Relaxed structures: BeZnS2

Films of BeZnS2 with (100) faces were cut to different thicknesses. Each has the bulk's composition, and bare surfaces. Indices refer to the conventional cell of the ordered crystal (Pna21). On the hexagonal axes of the simpler crystal in which Be and Zn aren't told apart, (100) is of the type {10-10}. The in-plane lattice was held at the bulk's, and all atoms relaxed.

The (100) surface of BeZnS2 (Pna21), 6.2 Å film, relaxed in HSE06:
16
Lattice="7.273 0 0 0 5.9536 0 0 0 17.324" pbc="T T F"
S 1.033 5.327 6.377
S 4.422 5.027 6.571
Zn 0.941 3.198 6.994
Be 4.512 3.143 7.148
S 2.846 2.047 7.504
Be 2.728 5.835 7.464
Zn 6.361 5.841 7.489
S 6.25 2.259 7.748
S 2.614 5.235 9.576
Zn 2.724 2.865 9.835
S 6.482 5.023 9.82
Be 6.364 2.858 9.86
Be 0.875 0.166 10.176
Zn 4.577 0.221 10.33
S 0.785 2.051 10.753
S 4.67 2.35 10.947

The (100) surface of BeZnS2 (Pna21), 6.2 Å film, relaxed in PBEsol:
16
Lattice="7.2039 0 0 0 5.9119 0 0 0 17.324" pbc="T T F"
S 1.012 5.289 6.389
S 4.392 5.007 6.568
Zn 0.927 3.19 7.041
Be 4.472 3.129 7.162
S 2.81 2.029 7.513
Be 2.701 5.788 7.482
Zn 6.303 5.791 7.525
S 6.198 2.225 7.756
S 2.596 5.181 9.568
Zn 2.701 2.836 9.799
Be 6.303 2.832 9.842
S 6.412 4.985 9.811
Be 0.87 0.173 10.162
Zn 4.529 0.234 10.283
S 0.79 2.051 10.756
S 4.614 2.333 10.935

The (100) surface of BeZnS2 (Pna21), 6.2 Å film, relaxed in r2SCAN:
16
Lattice="7.2499 0 0 0 5.9503 0 0 0 17.324" pbc="T T F"
S 1.017 5.313 6.387
S 4.421 5.033 6.569
Zn 0.933 3.2 7.015
Be 4.502 3.144 7.138
S 2.83 2.051 7.504
Be 2.719 5.832 7.461
Zn 6.342 5.839 7.505
S 6.237 2.247 7.742
S 2.612 5.222 9.582
Zn 2.717 2.864 9.819
S 6.455 5.027 9.82
Be 6.344 2.856 9.863
Be 0.877 0.168 10.186
Zn 4.558 0.225 10.309
S 0.796 2.058 10.755
S 4.642 2.338 10.937

The (100) surface of BeZnS2 (Pna21), 6.2 Å film, relaxed in r2SCAN+D3(BJ):
16
Lattice="7.2145 0 0 0 5.9211 0 0 0 17.324" pbc="T T F"
S 1.011 5.292 6.376
S 4.401 5.01 6.557
Zn 0.926 3.186 7.016
Be 4.481 3.129 7.14
S 2.816 2.039 7.51
Be 2.706 5.801 7.456
Zn 6.311 5.808 7.51
S 6.206 2.234 7.755
S 2.599 5.195 9.569
Zn 2.704 2.847 9.814
S 6.423 5 9.814
Be 6.313 2.841 9.868
Be 0.874 0.168 10.184
Zn 4.533 0.225 10.308
S 0.794 2.049 10.767
S 4.618 2.331 10.948

The (100) surface of BeZnS2 (Pna21), 9.3 Å film, relaxed in HSE06:
24
Lattice="7.273 0 0 0 5.9536 0 0 0 20.4222" pbc="T T F"
S 1.025 5.364 6.366
S 4.412 5.06 6.566
Zn 0.929 3.236 6.96
Be 4.506 3.176 7.118
S 2.837 2.07 7.475
Be 2.713 5.845 7.483
Zn 6.356 5.854 7.515
S 6.241 2.28 7.727
S 2.606 5.258 9.569
Zn 2.732 2.915 9.717
Be 6.366 2.919 9.781
S 6.484 5.038 9.77
Be 0.907 5.895 10.642
S 0.789 2.061 10.652
Zn 4.541 5.892 10.706
S 4.667 2.281 10.853
S 1.032 5.257 12.695
Zn 0.917 2.878 12.907
Be 4.56 2.868 12.939
S 4.436 5.047 12.948
Be 2.767 0.2 13.304
Zn 6.344 0.259 13.462
S 2.861 2.083 13.856
S 6.248 2.388 14.057

The (100) surface of BeZnS2 (Pna21), 9.3 Å film, relaxed in PBEsol:
24
Lattice="7.2039 0 0 0 5.9119 0 0 0 20.4222" pbc="T T F"
S 1.008 5.326 6.389
S 4.379 5.04 6.573
Zn 0.917 3.228 7.025
Be 4.466 3.162 7.146
S 2.802 2.052 7.5
Be 2.69 5.803 7.512
Zn 6.297 5.808 7.546
S 6.189 2.246 7.744
S 2.591 5.212 9.579
Zn 2.707 2.895 9.711
Be 6.304 2.894 9.778
S 6.413 5.005 9.767
Be 0.9 5.85 10.644
S 0.791 2.049 10.655
Zn 4.497 5.851 10.711
S 4.613 2.256 10.844
S 1.015 5.202 12.678
Be 4.514 2.847 12.91
Zn 0.907 2.852 12.876
S 4.402 5.008 12.922
Be 2.738 0.206 13.276
Zn 6.287 0.272 13.397
S 2.824 2.084 13.849
S 6.196 2.37 14.034

The (100) surface of BeZnS2 (Pna21), 9.3 Å film, relaxed in r2SCAN:
24
Lattice="7.2499 0 0 0 5.9503 0 0 0 20.4222" pbc="T T F"
S 1.013 5.35 6.377
S 4.412 5.065 6.562
Zn 0.924 3.237 6.986
Be 4.496 3.177 7.111
S 2.823 2.075 7.482
Be 2.709 5.842 7.483
Zn 6.338 5.852 7.527
S 6.229 2.268 7.72
S 2.608 5.247 9.576
Zn 2.724 2.917 9.713
Be 6.343 2.916 9.778
S 6.454 5.041 9.768
Be 0.907 5.891 10.644
S 0.796 2.066 10.654
Zn 4.526 5.892 10.709
S 4.642 2.272 10.846
S 1.021 5.243 12.702
Zn 0.912 2.877 12.896
Be 4.541 2.867 12.939
S 4.427 5.05 12.94
Be 2.754 0.202 13.311
Zn 6.326 0.262 13.436
S 2.838 2.09 13.86
S 6.237 2.375 14.045

The (100) surface of BeZnS2 (Pna21), 9.3 Å film, relaxed in r2SCAN+D3(BJ):
24
Lattice="7.2145 0 0 0 5.9211 0 0 0 20.4222" pbc="T T F"
S 1.006 5.329 6.378
S 4.391 5.043 6.561
Zn 0.917 3.223 6.997
Be 4.474 3.162 7.119
S 2.809 2.063 7.494
Be 2.695 5.813 7.488
Zn 6.306 5.822 7.538
S 6.197 2.254 7.735
S 2.595 5.221 9.572
Zn 2.712 2.901 9.716
Be 6.311 2.901 9.782
S 6.422 5.015 9.768
Be 0.903 5.861 10.64
S 0.792 2.054 10.655
Zn 4.502 5.862 10.707
S 4.619 2.261 10.85
S 1.018 5.215 12.687
Zn 0.908 2.861 12.884
Be 4.519 2.853 12.934
S 4.406 5.023 12.928
Be 2.74 0.202 13.303
Zn 6.297 0.262 13.425
S 2.824 2.083 13.861
S 6.209 2.369 14.045

The (100) surface of BeZnS2 (Pna21), 12.4 Å film, relaxed in HSE06:
32
Lattice="7.273 0 0 0 5.9536 0 0 0 23.5204" pbc="T T F"
S 1.028 5.381 6.354
S 4.417 5.076 6.557
Zn 0.932 3.252 6.944
Be 4.509 3.192 7.102
S 2.841 2.084 7.459
Be 2.716 5.856 7.476
Zn 6.362 5.864 7.513
S 6.244 2.294 7.711
S 2.612 5.276 9.56
Zn 2.739 2.94 9.691
Be 6.368 2.941 9.756
S 6.49 5.052 9.765
S 0.793 2.065 10.62
Be 0.916 5.894 10.656
Zn 4.544 5.899 10.723
S 4.673 2.289 10.832
S 1.036 5.266 12.689
Zn 0.908 2.922 12.798
Be 4.553 2.917 12.864
S 4.43 5.042 12.901
S 2.853 2.075 13.756
Be 2.732 5.918 13.764
Zn 6.376 5.917 13.829
S 6.248 2.299 13.96
S 2.608 5.271 15.81
Zn 2.725 2.887 16.008
Be 6.352 2.879 16.044
S 6.477 5.061 16.061
Be 0.872 0.215 16.418
Zn 4.569 0.275 16.577
S 0.78 2.099 16.964
S 4.664 2.404 17.166

The (100) surface of BeZnS2 (Pna21), 12.4 Å film, relaxed in PBEsol:
32
Lattice="7.2039 0 0 0 5.9119 0 0 0 23.5204" pbc="T T F"
S 1.012 5.343 6.387
S 4.383 5.057 6.578
Zn 0.921 3.245 7.021
Be 4.469 3.178 7.144
S 2.805 2.067 7.499
Be 2.69 5.815 7.518
Zn 6.304 5.818 7.554
S 6.193 2.26 7.739
S 2.594 5.231 9.583
Zn 2.712 2.921 9.701
Be 6.307 2.916 9.767
S 6.42 5.019 9.773
S 0.794 2.053 10.637
Be 0.907 5.851 10.671
Zn 4.502 5.859 10.73
S 4.619 2.262 10.832
S 1.017 5.218 12.688
Zn 0.9 2.903 12.79
Be 4.509 2.895 12.849
S 4.396 5.009 12.883
S 2.818 2.063 13.747
Be 2.705 5.872 13.754
Zn 6.314 5.877 13.819
S 6.196 2.275 13.938
S 2.591 5.216 15.781
Zn 2.702 2.862 15.967
Be 6.292 2.859 16.003
S 6.407 5.023 16.022
Be 0.867 0.222 16.376
Zn 4.523 0.29 16.499
S 0.781 2.101 16.942
S 4.614 2.387 17.134

The (100) surface of BeZnS2 (Pna21), 12.4 Å film, relaxed in r2SCAN:
32
Lattice="7.2499 0 0 0 5.9503 0 0 0 23.5204" pbc="T T F"
S 1.015 5.367 6.366
S 4.415 5.081 6.555
Zn 0.927 3.254 6.972
Be 4.499 3.193 7.098
S 2.826 2.089 7.471
Be 2.71 5.853 7.479
Zn 6.343 5.861 7.525
S 6.232 2.281 7.706
S 2.612 5.265 9.569
Zn 2.728 2.942 9.692
Be 6.346 2.938 9.756
S 6.459 5.055 9.762
S 0.799 2.071 10.628
Be 0.912 5.89 10.661
Zn 4.529 5.898 10.724
S 4.647 2.278 10.825
S 1.022 5.253 12.696
Zn 0.904 2.923 12.797
Be 4.537 2.915 12.859
S 4.424 5.046 12.892
S 2.834 2.08 13.758
Be 2.721 5.914 13.765
Zn 6.353 5.917 13.829
S 6.237 2.29 13.951
S 2.607 5.256 15.815
Zn 2.718 2.886 15.996
Be 6.335 2.878 16.041
S 6.451 5.065 16.05
Be 0.874 0.217 16.422
Zn 4.552 0.279 16.549
S 0.79 2.106 16.965
S 4.64 2.392 17.154

The (100) surface of BeZnS2 (Pna21), 12.4 Å film, relaxed in r2SCAN+D3(BJ):
32
Lattice="7.2145 0 0 0 5.9211 0 0 0 23.5204" pbc="T T F"
S 1.009 5.346 6.375
S 4.394 5.059 6.564
Zn 0.921 3.24 6.99
Be 4.477 3.178 7.115
S 2.812 2.077 7.491
Be 2.696 5.825 7.493
Zn 6.312 5.832 7.545
S 6.201 2.268 7.728
S 2.599 5.239 9.574
Zn 2.716 2.926 9.703
Be 6.315 2.923 9.766
S 6.428 5.029 9.771
S 0.795 2.058 10.635
Be 0.909 5.861 10.665
Zn 4.506 5.869 10.728
S 4.626 2.266 10.833
S 1.018 5.227 12.688
Zn 0.898 2.909 12.793
Be 4.516 2.901 12.855
S 4.402 5.019 12.885
S 2.821 2.068 13.749
Be 2.708 5.883 13.754
Zn 6.323 5.887 13.817
S 6.206 2.279 13.946
S 2.593 5.229 15.793
Zn 2.705 2.871 15.976
Be 6.304 2.865 16.027
S 6.419 5.038 16.029
Be 0.87 0.217 16.406
Zn 4.529 0.279 16.53
S 0.787 2.099 16.957
S 4.616 2.386 17.145

The (100) surface of BeZnS2 (Pna21), 15.5 Å film, relaxed in HSE06:
40
Lattice="7.273 0 0 0 5.9536 0 0 0 26.6187" pbc="T T F"
S 1.024 5.39 6.343
S 4.413 5.085 6.545
Zn 0.929 3.261 6.93
Be 4.506 3.201 7.089
S 2.838 2.093 7.446
Be 2.712 5.864 7.465
Zn 6.358 5.872 7.503
S 6.241 2.303 7.697
S 2.609 5.285 9.548
Zn 2.736 2.95 9.677
Be 6.365 2.951 9.741
S 6.486 5.061 9.754
S 0.79 2.073 10.604
Be 0.914 5.899 10.648
Zn 4.54 5.903 10.719
S 4.67 2.296 10.817
S 1.03 5.278 12.679
Zn 0.901 2.943 12.772
Be 4.55 2.935 12.841
S 4.424 5.051 12.895
S 2.849 2.074 13.724
Be 2.723 5.911 13.778
Zn 6.372 5.92 13.846
S 6.243 2.302 13.94
S 2.603 5.273 15.802
Zn 2.733 2.926 15.9
Be 6.359 2.923 15.971
S 6.483 5.05 16.014
S 0.787 2.084 16.864
Be 0.908 5.927 16.877
Zn 4.537 5.927 16.942
S 4.664 2.308 17.07
S 1.032 5.28 18.922
Zn 0.915 2.895 19.116
Be 4.561 2.888 19.154
S 4.435 5.07 19.172
Be 2.767 0.224 19.53
Zn 6.344 0.284 19.688
S 2.86 2.109 20.074
S 6.249 2.413 20.276

The (100) surface of BeZnS2 (Pna21), 15.5 Å film, relaxed in PBEsol:
40
Lattice="7.2039 0 0 0 5.9119 0 0 0 26.6187" pbc="T T F"
S 1.008 5.353 6.388
S 4.38 5.066 6.579
Zn 0.917 3.255 7.02
Be 4.466 3.187 7.143
S 2.802 2.076 7.498
Be 2.687 5.824 7.518
Zn 6.3 5.826 7.557
S 6.19 2.269 7.738
S 2.591 5.24 9.582
Zn 2.709 2.931 9.699
Be 6.303 2.926 9.765
S 6.416 5.028 9.776
S 0.791 2.061 10.635
Be 0.905 5.857 10.676
Zn 4.496 5.864 10.738
S 4.616 2.269 10.829
S 1.013 5.232 12.692
Zn 0.894 2.924 12.779
Be 4.506 2.912 12.839
S 4.389 5.019 12.89
S 2.815 2.063 13.729
Be 2.698 5.868 13.78
Zn 6.31 5.88 13.84
S 6.191 2.276 13.927
S 2.588 5.225 15.79
Zn 2.708 2.908 15.881
Be 6.299 2.901 15.943
S 6.413 5.017 15.984
S 0.788 2.073 16.842
Be 0.9 5.882 16.854
Zn 4.495 5.887 16.92
S 4.613 2.284 17.036
S 1.014 5.225 18.88
Zn 0.904 2.871 19.062
Be 4.517 2.868 19.101
S 4.402 5.032 19.121
Be 2.738 0.231 19.475
Zn 6.287 0.299 19.598
S 2.824 2.11 20.04
S 6.196 2.397 20.231

The (100) surface of BeZnS2 (Pna21), 15.5 Å film, relaxed in r2SCAN:
40
Lattice="7.2499 0 0 0 5.9503 0 0 0 26.6187" pbc="T T F"
S 1.012 5.376 6.356
S 4.412 5.09 6.545
Zn 0.924 3.263 6.96
Be 4.496 3.202 7.087
S 2.823 2.098 7.459
Be 2.707 5.862 7.469
Zn 6.34 5.869 7.517
S 6.229 2.29 7.694
S 2.609 5.274 9.559
Be 6.344 2.948 9.743
Zn 2.725 2.952 9.679
S 6.455 5.064 9.754
S 0.796 2.078 10.616
Be 0.911 5.896 10.656
Zn 4.524 5.902 10.721
S 4.644 2.285 10.812
S 1.018 5.266 12.688
Zn 0.899 2.944 12.775
Be 4.534 2.933 12.837
S 4.419 5.055 12.887
S 2.831 2.08 13.732
Be 2.716 5.908 13.781
Zn 6.351 5.919 13.844
S 6.232 2.291 13.93
S 2.606 5.26 15.807
Zn 2.726 2.927 15.898
Be 6.339 2.921 15.963
S 6.454 5.054 16.003
S 0.794 2.088 16.865
Be 0.906 5.923 16.876
Zn 4.525 5.927 16.94
S 4.641 2.299 17.06
S 1.021 5.265 18.924
Zn 0.91 2.894 19.102
Be 4.543 2.887 19.149
S 4.427 5.073 19.159
Be 2.754 0.226 19.532
Zn 6.326 0.288 19.658
S 2.837 2.115 20.073
S 6.238 2.401 20.262

The (100) surface of BeZnS2 (Pna21), 15.5 Å film, relaxed in r2SCAN+D3(BJ):
40
Lattice="7.2145 0 0 0 5.9211 0 0 0 26.6187" pbc="T T F"
S 1.005 5.355 6.375
S 4.391 5.069 6.563
Zn 0.918 3.249 6.987
Be 4.474 3.187 7.112
S 2.808 2.086 7.488
Be 2.693 5.834 7.492
Zn 6.309 5.84 7.546
S 6.198 2.277 7.725
S 2.596 5.248 9.573
Zn 2.712 2.936 9.699
Be 6.312 2.933 9.762
S 6.424 5.038 9.772
S 0.791 2.066 10.631
Be 0.907 5.867 10.668
Zn 4.501 5.874 10.733
S 4.622 2.273 10.827
S 1.014 5.24 12.689
Zn 0.894 2.929 12.78
Be 4.512 2.918 12.84
S 4.396 5.028 12.889
S 2.818 2.068 13.73
Be 2.702 5.879 13.779
Zn 6.32 5.89 13.839
S 6.2 2.279 13.929
S 2.592 5.234 15.792
Zn 2.714 2.913 15.885
Be 6.307 2.907 15.95
S 6.423 5.027 15.987
S 0.79 2.077 16.847
Be 0.902 5.893 16.857
Zn 4.502 5.897 16.92
S 4.619 2.288 17.046
S 1.017 5.237 18.894
Zn 0.906 2.879 19.073
Be 4.521 2.873 19.127
S 4.406 5.046 19.13
Be 2.741 0.226 19.506
Zn 6.296 0.288 19.631
S 2.823 2.108 20.056
S 6.209 2.395 20.244
